Crystal record: Hg2SiTe4 (P1)

This crystal was derived from Hg2SiTe4 (I-4; itself a constructed crystal) by rearranging the Si and Hg atoms into a pattern of space group P1.

VASP relaxed the cell in PBEsol, with PBE PAW potentials (Si, Te, Hg), a 450 eV cutoff, Gaussian smearing of 0.02 eV. That geometry also served for the hybrid HSE06 (VASP).

Computing times, on virtual CPUs of a shared Intel Xeon server
Method | k-points | One run
PBEsol (VASP) | 4×4×3 | not given
TM (VASP) | 4×4×3 | not given
r2SCAN (GPAW) | 4×4×3 | 17 min on 8 CPUs
HSE06 (VASP) | 2×2×2 | not given
M06-SX (VASP) | 2×2×2 | not given
One run is the wall time to compute the 14-atom cell from scratch, at fixed geometry with those k-points, plus any analysis of its bands, orbitals and charges, which differs between methods.

An atom moved by 0.8 Å as the cell relaxed, so its bonds may not be those that it was built with. Spin-orbit coupling is left out of the properties listed below, though the crystal holds Hg and Te.

The crystal is triclinic (P1). Its primitive cell in POSCAR format:
Hg2SiTe4
1.0
3.1554 3.1223 -5.8587
3.11 3.0702 5.8041
6.4193 -6.3459 0.0102
Si Hg Te
2 4 8
Direct
0.4711 0.4677 0.0025
0.9745 0.4971 0.2324
0.0277 0.072 0.5076
0.0067 0.0551 0.9947
0.564 0.4397 0.5452
0.499 0.9844 0.7541
0.3383 0.6259 0.215
0.8772 0.1997 0.7496
0.3935 0.1068 0.0381
0.9303 0.6419 0.4782
0.3565 0.5782 0.7633
0.8306 0.1439 0.2524
0.8354 0.6178 0.001
0.3953 0.07 0.4661

Band gap (eV): PBEsol gives 0.40, HSE06 gives 1.08
Formation energy (eV/atom): PBEsol gives −0.044
Volume per atom (Å³): PBEsol gives 33.12

In PBEsol the gap is indirect; the valence edge is mainly Te p.

A sample of this composition has been made, with a cell that fits I-4 (Porter et al., 2026).

At 0 K, the machine-learned potential PET-MAD-S 1.6 finds no imaginary vibration in a supercell of 56 atoms. In PBEsol another ordering, of space group C2, lies 61 meV/atom lower.